Relaxed structures: Co5Pd

Films of Co5Pd with (110) faces were cut to different thicknesses. Each has the bulk's composition, and bare surfaces. Indices refer to the conventional cell of the ordered crystal (P4/mmm). On the cubic axes of the simpler crystal in which Co and Pd aren't told apart, (110) is of the type {100}. The in-plane lattice was held at the bulk's, and all atoms relaxed.

The (110) surface of Co5Pd (P4/mmm), 3.6 Å film, spin-polarized, relaxed in PBEsol (VASP):
12
Lattice="10.3951 0 0 0 3.5891 0 0 0 14.7946" pbc="T T F"
Pd 0 1.795 6.398
Co 5.198 0 6.577
Co 3.566 1.795 6.594
Co 6.83 1.795 6.594
Co 1.883 0 6.653
Co 8.513 0 6.653
Co 1.883 1.795 8.141
Co 8.513 1.795 8.141
Co 3.566 0 8.2
Co 6.83 0 8.2
Co 5.198 1.795 8.217
Pd 0 0 8.396

The (110) surface of Co5Pd (P4/mmm), 5.4 Å film, spin-polarized, relaxed in PBEsol (VASP):
18
Lattice="10.3951 0 0 0 3.5891 0 0 0 16.5891" pbc="T T F"
Pd 0 1.795 6.325
Co 1.948 0 6.581
Co 5.198 0 6.574
Co 8.447 0 6.581
Co 3.511 1.795 6.619
Co 6.884 1.795 6.619
Pd 0 0 8.295
Co 3.536 0 8.295
Co 6.859 0 8.295
Co 1.843 1.795 8.295
Co 5.198 1.795 8.295
Co 8.552 1.795 8.295
Co 1.948 0 10.009
Co 5.198 0 10.015
Co 8.447 0 10.009
Co 3.511 1.795 9.97
Co 6.884 1.795 9.97
Pd 0 1.795 10.265

The (110) surface of Co5Pd (P4/mmm), 7.2 Å film, spin-polarized, relaxed in PBEsol (VASP):
24
Lattice="10.3951 0 0 0 3.5891 0 0 0 18.3837" pbc="T T F"
Pd 0 1.795 6.284
Co 1.964 0 6.591
Co 8.431 0 6.591
Co 3.539 1.795 6.649
Co 6.857 1.795 6.649
Co 5.198 0 6.66
Pd 0 0 8.215
Co 1.839 1.795 8.234
Co 8.556 1.795 8.234
Co 3.492 0 8.341
Co 6.903 0 8.341
Co 5.198 1.795 8.309
Co 3.492 1.795 10.042
Co 6.903 1.795 10.042
Co 1.839 0 10.15
Co 5.198 0 10.074
Co 8.556 0 10.15
Pd 0 1.795 10.169
Co 3.539 0 11.734
Co 6.857 0 11.734
Co 5.198 1.795 11.724
Co 1.964 1.795 11.793
Co 8.431 1.795 11.793
Pd 0 0 12.099
